Relaxed structures: Rb

Biaxial strain was applied to pure Rb in the (001) plane. Positive strain is tensile. The atoms and the rest of the lattice relaxed, so that the only stress is the imposed one.

Rb (Im-3m), relaxed in PBE+SOC (SIESTA):
{"group": "Im-3m", "cell": {"a": 5.288}, "sites": [["Rb", "2a", 0, 0, 0]]}

Rb (Im-3m), -1.6% biaxial strain in the (001) plane, relaxed in PBEsol (our DFT code) (doubtful: the k-mesh, or the interpolation on it, may be too coarse):
{"group": "I4/mmm", "cell": {"a": 5.484, "c": 5.809}, "sites": [["Rb", "2a", 0, 0, 0]]}

Rb (Im-3m), -1.6% biaxial strain in the (001) plane, relaxed in LDA (VASP) (doubtful: the k-mesh, or the interpolation on it, may be too coarse):
{"group": "I4/mmm", "cell": {"a": 5.295, "c": 5.628}, "sites": [["Rb", "2a", 0, 0, 0]]}

Rb (Im-3m), -1.6% biaxial strain in the (001) plane, relaxed in r2SCAN (our DFT code) (doubtful: the k-mesh, or the interpolation on it, may be too coarse):
{"group": "I4/mmm", "cell": {"a": 5.657, "c": 5.969}, "sites": [["Rb", "2a", 0, 0, 0]]}

Rb (Im-3m), -1.6% biaxial strain in the (001) plane, relaxed in PBE+SOC (SIESTA):
{"group": "I4/mmm", "cell": {"a": 5.204, "c": 5.417}, "sites": [["Rb", "2a", 0, 0, 0]]}

Rb (Im-3m), -0.8% biaxial strain in the (001) plane, relaxed in PBEsol (our DFT code) (doubtful: the k-mesh, or the interpolation on it, may be too coarse):
{"group": "I4/mmm", "cell": {"a": 5.528, "c": 5.685}, "sites": [["Rb", "2a", 0, 0, 0]]}

Rb (Im-3m), -0.8% biaxial strain in the (001) plane, relaxed in LDA (VASP) (doubtful: the k-mesh, or the interpolation on it, may be too coarse):
{"group": "I4/mmm", "cell": {"a": 5.338, "c": 5.511}, "sites": [["Rb", "2a", 0, 0, 0]]}

Rb (Im-3m), -0.8% biaxial strain in the (001) plane, relaxed in r2SCAN (our DFT code) (doubtful: the k-mesh, or the interpolation on it, may be too coarse):
{"group": "I4/mmm", "cell": {"a": 5.703, "c": 5.843}, "sites": [["Rb", "2a", 0, 0, 0]]}

Rb (Im-3m), -0.8% biaxial strain in the (001) plane, relaxed in PBE+SOC (SIESTA):
{"group": "I4/mmm", "cell": {"a": 5.246, "c": 5.349}, "sites": [["Rb", "2a", 0, 0, 0]]}

Rb (Im-3m), +0.8% biaxial strain in the (001) plane, relaxed in PBEsol (our DFT code) (doubtful):
{"group": "I4/mmm", "cell": {"a": 5.617, "c": 5.472}, "sites": [["Rb", "2a", 0, 0, 0]]}

Rb (Im-3m), +0.8% biaxial strain in the (001) plane, relaxed in LDA (VASP) (doubtful: the k-mesh, or the interpolation on it, may be too coarse):
{"group": "I4/mmm", "cell": {"a": 5.424, "c": 5.262}, "sites": [["Rb", "2a", 0, 0, 0]]}

Rb (Im-3m), +0.8% biaxial strain in the (001) plane, relaxed in r2SCAN (our DFT code) (doubtful: the k-mesh, or the interpolation on it, may be too coarse):
{"group": "I4/mmm", "cell": {"a": 5.795, "c": 5.657}, "sites": [["Rb", "2a", 0, 0, 0]]}

Rb (Im-3m), +0.8% biaxial strain in the (001) plane, relaxed in PBE+SOC (SIESTA):
{"group": "I4/mmm", "cell": {"a": 5.33, "c": 5.231}, "sites": [["Rb", "2a", 0, 0, 0]]}

Rb (Im-3m), +1.6% biaxial strain in the (001) plane, relaxed in PBEsol (our DFT code) (doubtful: the k-mesh, or the interpolation on it, may be too coarse):
{"group": "I4/mmm", "cell": {"a": 5.662, "c": 5.382}, "sites": [["Rb", "2a", 0, 0, 0]]}

Rb (Im-3m), +1.6% biaxial strain in the (001) plane, relaxed in LDA (VASP) (doubtful: the k-mesh, or the interpolation on it, may be too coarse):
{"group": "I4/mmm", "cell": {"a": 5.467, "c": 5.188}, "sites": [["Rb", "2a", 0, 0, 0]]}

Rb (Im-3m), +1.6% biaxial strain in the (001) plane, relaxed in r2SCAN (our DFT code) (doubtful: the k-mesh, or the interpolation on it, may be too coarse):
{"group": "I4/mmm", "cell": {"a": 5.841, "c": 5.575}, "sites": [["Rb", "2a", 0, 0, 0]]}

Rb (Im-3m), +1.6% biaxial strain in the (001) plane, relaxed in PBE+SOC (SIESTA):
{"group": "I4/mmm", "cell": {"a": 5.373, "c": 5.179}, "sites": [["Rb", "2a", 0, 0, 0]]}

Rb (Im-3m), +1.6% biaxial strain in the (001) plane, other dimensions held, relaxed in PBEsol (our DFT code):
{"group": "I4/mmm", "cell": {"a": 5.662, "c": 5.573}, "sites": [["Rb", "2a", 0, 0, 0]]}

Rb (Im-3m), +1.6% biaxial strain in the (001) plane, other dimensions held, relaxed in LDA (VASP):
{"group": "I4/mmm", "cell": {"a": 5.467, "c": 5.381}, "sites": [["Rb", "2a", 0, 0, 0]]}

Rb (Im-3m), +1.6% biaxial strain in the (001) plane, other dimensions held, relaxed in r2SCAN (our DFT code):
{"group": "I4/mmm", "cell": {"a": 5.841, "c": 5.749}, "sites": [["Rb", "2a", 0, 0, 0]]}

Rb (Im-3m), +1.6% biaxial strain in the (001) plane, other dimensions held, relaxed in PBE+SOC (SIESTA):
{"group": "I4/mmm", "cell": {"a": 5.373, "c": 5.288}, "sites": [["Rb", "2a", 0, 0, 0]]}
